Cubic Sr8RuRh3 from first principles

Sr8RuRh3 was modelled from Sr2Ir (Fm-3m) by replacing 25% of the Ir by Ru in an ordered pattern, then replacing Ir by Rh.

The DFT code relaxed the cell in PBEsol, with the DFT code's soft PAW datasets, plane waves to 420 eV, Gaussian smearing of 0.1 eV. A copy was also relaxed with the hybrid HSE06 and the machine-learned potential MACE-MPA-0.

Computing times, on virtual CPUs of a shared AMD EPYC server
Method | k-points | One run
PBEsol | 5×5×5 | 18 s on 1 CPU
r2SCAN | 5×5×5 | 28 s on 1 CPU
HSE06 | 5×5×5 | 72 s on 8 CPUs
MACE-MPA-0 | n/a | under 1 s on 1 CPU
PBEsol+DMFT (w2dynamics) | 6×6×6 | not given
One run is the wall time to compute the 12-atom cell from scratch, at fixed geometry with those k-points, plus any analysis of its bands, orbitals and charges, which differs between methods. DMFT's k-points and times are for primitive cells, which can have fewer atoms, and one run covers its bands and all the iterations of its loop.

HSE06 tends to make a metal's bands too wide and its moments too large, so a GGA is often nearer to measurement. The density of states is a broadened average over interpolated bands, and can be 20% or more from the value at the Fermi level itself.

Property | Method and value
Formation energy (eV/atom) | PBEsol gives 0.100, HSE06 gives 0.038, MACE-MPA-0 gives −0.004
Volume per atom (Å³) | PBEsol gives 30.83, HSE06 gives 32.54, MACE-MPA-0 gives 33.69
Bulk modulus (GPa) | PBEsol gives 35, HSE06 gives 33, MACE-MPA-0 gives 26
Density of states within 0.4 eV of E_F (states/eV per atom) | PBEsol gives 0.73, HSE06 gives 0.62
Shear modulus (GPa) | PBEsol gives 13, HSE06 gives 11, MACE-MPA-0 gives 10
Debye temperature from elasticity (K) | PBEsol gives 174, HSE06 gives 160, MACE-MPA-0 gives 155

It has no band gap in PBEsol. It has none in HSE06 either. Dynamical mean-field theory (PBEsol+DMFT in w2dynamics; U = 4.7 eV and J = 0.62 eV on Ru d) describes the paramagnet at 600 K. Such results depend on U and J. The paramagnet is a Fermi liquid. It has a mass enhancement of 1.0 and no large unscreened d moment.

At 0 K, PBEsol finds it unstable, with imaginary vibration at the zone centre (down to 37i cm⁻¹). In PBEsol it is unstable against its elements.

data_Sr8RuRh3
_symmetry_space_group_name_H-M 'Pm-3m'
_symmetry_Int_Tables_number 221
_cell_length_a 7.179
_cell_length_b 7.179
_cell_length_c 7.179
_cell_angle_alpha 90
_cell_angle_beta 90
_cell_angle_gamma 90
loop_
_atom_site_label
_atom_site_fract_x
_atom_site_fract_y
_atom_site_fract_z
Sr1 0.249 0.249 0.249
Ru1 0 0 0
Rh1 0 0.5 0.5